Computed properties of NaAg3Li4Se4 (P-43m)

This crystal was modelled from NaLiSe (F-43m; itself made from Li2S by substitution) by replacing 75% of the Na by Ag in an ordered pattern.

Method
GPAW relaxed the cell in PBE, with GPAW's PBE PAW data sets, plane waves to 500 eV, Gaussian smearing of 0.02 eV. A copy was also relaxed with the machine-learned potential PET-OMat-S.

Computing times, on virtual CPUs of a shared server
Method | k-points | One run
PBE (GPAW) | 4×4×4 | 54 s on 2 CPUs
PET-OMat-S | n/a | under 1 s on 1 CPU
One run is the wall time to compute the 12-atom cell from scratch, at fixed geometry with those k-points, plus any analysis of its bands, orbitals and charges, which differs between methods.

Properties
Property | PBE | PET-OMat-S
Band gap (eV) | 0.73 | n/a
Formation energy (eV/atom) | −0.769 | −0.777
Volume per atom (Å³) | 21.00 | 21.00
Bulk modulus (GPa) | 41 | 40
Harmonic-mean electron mass (m_e) | 0.121 | n/a
Harmonic-mean hole mass (m_e) | 0.30 | n/a
Shear modulus (GPa) | 15 | 13

In PBE the gap is direct in this ordered cell; the valence edge is mainly Se p and Ag d; the conduction edge is mainly Ag s and Se s.

Stability
At 0 K, PBE finds no imaginary vibration at the zone centre. Its PBE energy of mixing from NaLiSe and AgLiSe in the F-43m structure is +6 meV/atom.

Structure
The crystal is cubic (P-43m). Its primitive cell in POSCAR format:
NaAg3Li4Se4
1.0
-4.4667 -4.4667 0
4.4667 -4.4667 0
0 0 6.3168
Li Ag Na Se
4 3 1 4
Direct
0.75 0.75 0.75
0.75 0.25 0.25
0.25 0.75 0.25
0.25 0.25 0.75
0.25 0.25 0.25
0.25 0.75 0.75
0.75 0.75 0.25
0.75 0.25 0.75
0.0039 0.9961 0.0039
0.0039 0.5039 0.4961
0.4961 0.9961 0.4961
0.4961 0.5039 0.0039